Computed properties of Ca3MgPSbI2 (Pm)

This crystal was built from Ca4PAsI2 (P2/m) by replacing 25% of the Ca by Mg in an ordered pattern, then replacing As by Sb.

We optimised the atoms and lattice with plane-wave r2SCAN in our DFT code, keeping the symmetry. We then ran the hybrid HSE06 (our DFT code) on the result. For comparison we relaxed it with PBEsol (our DFT code).

Computing times, on virtual CPUs of a shared Intel Xeon server
Method | k-points | One run
r2SCAN (our DFT code) | 4×6×4 | 2.7 min on 1 CPU
PBEsol (our DFT code) | 4×6×4 | 82 s on 1 CPU
TM (VASP) | 4×6×4 | not given
r2SCAN+rVV10 (our DFT code) | 4×6×4 | 80 s on 1 CPU
HSE06 (our DFT code) | 2×4×2 | 1.8 min on 1 CPU
DSH (VASP) | 2×4×2 | not given
One run is the wall time to compute the 8-atom cell from scratch, at fixed geometry with those k-points, plus any analysis of its bands, orbitals and charges, which differs between methods. One run of DSH (VASP) leaves out the run for its permittivity.

Spin-orbit coupling is left out of the properties listed below, though the crystal holds I and Sb. The formation energy's elemental references include the I2 molecule and orthorhombic P.

The crystal is monoclinic (Pm). Its primitive cell in fractional coordinates:
a, b, c = 7.619, 4.37, 7.814 Å; α, β, γ = 90°, 103.58°, 90°
P 0.5113 0.5 0.0081
Mg 0.3424 0 0.8827
Ca 0.7319 0 0.1992
Ca 0.2281 0.5 0.1965
Ca 0.7525 0.5 0.777
Sb 0.0079 0 0.9661
I 0.9596 0.5 0.4627
I 0.4665 0 0.5077

Band gap (eV): r2SCAN gives 1.05, HSE06 gives 1.35, PBEsol gives 0.61
Formation energy (eV/atom): r2SCAN gives −1.438, PBEsol gives −1.265
Volume per atom (Å³): r2SCAN gives 31.61, PBEsol gives 30.31
Bulk modulus (GPa): PBEsol gives 30
Harmonic-mean electron mass (m_e): r2SCAN gives 0.442
Harmonic-mean hole mass (m_e): r2SCAN gives 0.55

In r2SCAN the gap is indirect; the valence edge is mainly Sb p; the conduction edge is mainly Ca d. The hybrid DSH in the program VASP disagrees on the band gap, giving 1.76 eV.

At 0 K, r2SCAN finds no imaginary vibration at the zone centre.